Relaxed structures: Zr6C5O

In Zr6C5O, a fraction x of the C atoms was replaced by N. Every composition used one cell of 12 atoms with 5 of these sites, and the atoms and the lattice relaxed.

Zr6C5O (C2/m), relaxed in PBEsol:
{"group": "C2/m", "cell": {"a": 5.701, "b": 9.872, "c": 5.698, "beta": 109.52}, "sites": [["C", "2a", 0, 0, 0], ["C", "4g", 0, 0.3325, 0], ["C", "4h", 0, 0.1671, 0.5], ["O", "2d", 0, 0.5, 0.5], ["Zr", "4i", 0.2456, 0, 0.7555], ["Zr", "8j", 0.2463, 0.1695, 0.2475]]}

Zr6C5O (C2/m), relaxed in HSE06:
{"group": "C2/m", "cell": {"a": 5.724, "b": 9.911, "c": 5.72, "beta": 109.52}, "sites": [["C", "2a", 0, 0, 0], ["C", "4g", 0, 0.3326, 0], ["C", "4h", 0, 0.1672, 0.5], ["O", "2d", 0, 0.5, 0.5], ["Zr", "4i", 0.2447, 0, 0.7564], ["Zr", "8j", 0.2456, 0.1701, 0.2473]]}

Zr6C5O (C2/m), relaxed in HISS:
{"group": "C2/m", "cell": {"a": 5.716, "b": 9.898, "c": 5.713, "beta": 109.51}, "sites": [["C", "2a", 0, 0, 0], ["C", "4g", 0, 0.3328, 0], ["C", "4h", 0, 0.1673, 0.5], ["O", "2d", 0, 0.5, 0.5], ["Zr", "4i", 0.2444, 0, 0.7567], ["Zr", "8j", 0.2454, 0.1703, 0.2472]]}

Zr6C4NO (C2/m), relaxed in PBEsol:
{"group": "C2/m", "cell": {"a": 5.675, "b": 9.84, "c": 5.672, "beta": 109.45}, "sites": [["C", "4g", 0, 0.3324, 0], ["C", "4h", 0, 0.1672, 0.5], ["N", "2a", 0, 0, 0], ["O", "2d", 0, 0.5, 0.5], ["Zr", "4i", 0.2428, 0, 0.7573], ["Zr", "8j", 0.2464, 0.171, 0.2482]]}

Zr6C4NO (C2/m), relaxed in HSE06:
{"group": "C2/m", "cell": {"a": 5.696, "b": 9.88, "c": 5.693, "beta": 109.5}, "sites": [["C", "4g", 0, 0.3326, 0], ["C", "4h", 0, 0.1671, 0.5], ["N", "2a", 0, 0, 0], ["O", "2d", 0, 0.5, 0.5], ["Zr", "4i", 0.242, 0, 0.758], ["Zr", "8j", 0.2461, 0.172, 0.2481]]}

Zr6C4NO (C2/m), relaxed in HISS:
{"group": "C2/m", "cell": {"a": 5.687, "b": 9.866, "c": 5.684, "beta": 109.5}, "sites": [["C", "4g", 0, 0.3328, 0], ["C", "4h", 0, 0.167, 0.5], ["N", "2a", 0, 0, 0], ["O", "2d", 0, 0.5, 0.5], ["Zr", "4i", 0.2421, 0, 0.7578], ["Zr", "8j", 0.2459, 0.1723, 0.248]]}

Zr6C2N3O (C2/m), relaxed in PBEsol:
{"group": "C2/m", "cell": {"a": 5.622, "b": 9.756, "c": 5.633, "beta": 109.44}, "sites": [["C", "4g", 0, 0.3341, 0], ["N", "2a", 0, 0, 0], ["N", "4h", 0, 0.1668, 0.5], ["O", "2d", 0, 0.5, 0.5], ["Zr", "4i", 0.2434, 0, 0.7614], ["Zr", "8j", 0.2449, 0.1724, 0.2454]]}

Zr6C2N3O (C2/m), relaxed in HSE06:
{"group": "C2/m", "cell": {"a": 5.637, "b": 9.781, "c": 5.654, "beta": 109.41}, "sites": [["C", "4g", 0, 0.3341, 0], ["N", "2a", 0, 0, 0], ["N", "4h", 0, 0.1668, 0.5], ["O", "2d", 0, 0.5, 0.5], ["Zr", "4i", 0.2439, 0, 0.763], ["Zr", "8j", 0.2446, 0.1734, 0.2441]]}

Zr6C2N3O (C2/m), relaxed in HISS:
{"group": "C2/m", "cell": {"a": 5.627, "b": 9.765, "c": 5.645, "beta": 109.39}, "sites": [["C", "4g", 0, 0.3342, 0], ["N", "2a", 0, 0, 0], ["N", "4h", 0, 0.1667, 0.5], ["O", "2d", 0, 0.5, 0.5], ["Zr", "4i", 0.2452, 0, 0.7629], ["Zr", "8j", 0.2448, 0.1736, 0.2431]]}

Zr6CN4O (C2), relaxed in PBEsol:
{"group": "C2", "cell": {"a": 5.6, "b": 9.713, "c": 5.604, "beta": 109.36}, "sites": [["C", "2a", 0, 0.6655, 0], ["N", "2a", 0, 0.3346, 0], ["N", "2a", 0, 0.9994, 0], ["N", "2b", 0, 0.1651, 0.5], ["N", "2b", 0, 0.8336, 0.5], ["O", "2b", 0, 0.5017, 0.5], ["Zr", "4c", 0.242, 0.8269, 0.2463], ["Zr", "4c", 0.2436, 0.0013, 0.762], ["Zr", "4c", 0.2449, 0.1719, 0.2435]]}

Zr6CN4O (C2), relaxed in HSE06:
{"group": "C2", "cell": {"a": 5.615, "b": 9.742, "c": 5.621, "beta": 109.34}, "sites": [["C", "2a", 0, 0.6652, 0], ["N", "2a", 0, 0.3345, 0], ["N", "2a", 0, 0.9993, 0], ["N", "2b", 0, 0.1654, 0.5], ["N", "2b", 0, 0.8341, 0.5], ["O", "2b", 0, 0.5013, 0.5], ["Zr", "4c", 0.2392, 0.8255, 0.2455], ["Zr", "4c", 0.2444, 0.0027, 0.7643], ["Zr", "4c", 0.2464, 0.172, 0.2406]]}

Zr6CN4O (C2), relaxed in HISS:
{"group": "C2", "cell": {"a": 5.605, "b": 9.727, "c": 5.612, "beta": 109.32}, "sites": [["C", "2a", 0, 0.6649, 0], ["N", "2a", 0, 0.3345, 0], ["N", "2a", 0, 0.9994, 0], ["N", "2b", 0, 0.1656, 0.5], ["N", "2b", 0, 0.8344, 0.5], ["O", "2b", 0, 0.501, 0.5], ["Zr", "4c", 0.2384, 0.8251, 0.2447], ["Zr", "4c", 0.2456, 0.0033, 0.7642], ["Zr", "4c", 0.2478, 0.1717, 0.2393]]}

Zr6N5O (C2/m), relaxed in PBEsol:
{"group": "C2/m", "cell": {"a": 5.581, "b": 9.666, "c": 5.574, "beta": 109.48}, "sites": [["N", "2a", 0, 0, 0], ["N", "4g", 0, 0.3354, 0], ["N", "4h", 0, 0.1652, 0.5], ["O", "2d", 0, 0.5, 0.5], ["Zr", "4i", 0.2426, 0, 0.76], ["Zr", "8j", 0.2433, 0.1721, 0.2448]]}

Zr6N5O (C2/m), relaxed in HSE06:
{"group": "C2/m", "cell": {"a": 5.594, "b": 9.697, "c": 5.585, "beta": 109.51}, "sites": [["N", "2a", 0, 0, 0], ["N", "4g", 0, 0.3364, 0], ["N", "4h", 0, 0.1647, 0.5], ["O", "2d", 0, 0.5, 0.5], ["Zr", "4i", 0.2419, 0, 0.762], ["Zr", "8j", 0.2423, 0.1729, 0.2437]]}

Zr6N5O (C2/m), relaxed in HISS:
{"group": "C2/m", "cell": {"a": 5.584, "b": 9.681, "c": 5.576, "beta": 109.51}, "sites": [["N", "2a", 0, 0, 0], ["N", "4g", 0, 0.3369, 0], ["N", "4h", 0, 0.1646, 0.5], ["O", "2d", 0, 0.5, 0.5], ["Zr", "4i", 0.2421, 0, 0.7618], ["Zr", "8j", 0.2423, 0.173, 0.2431]]}
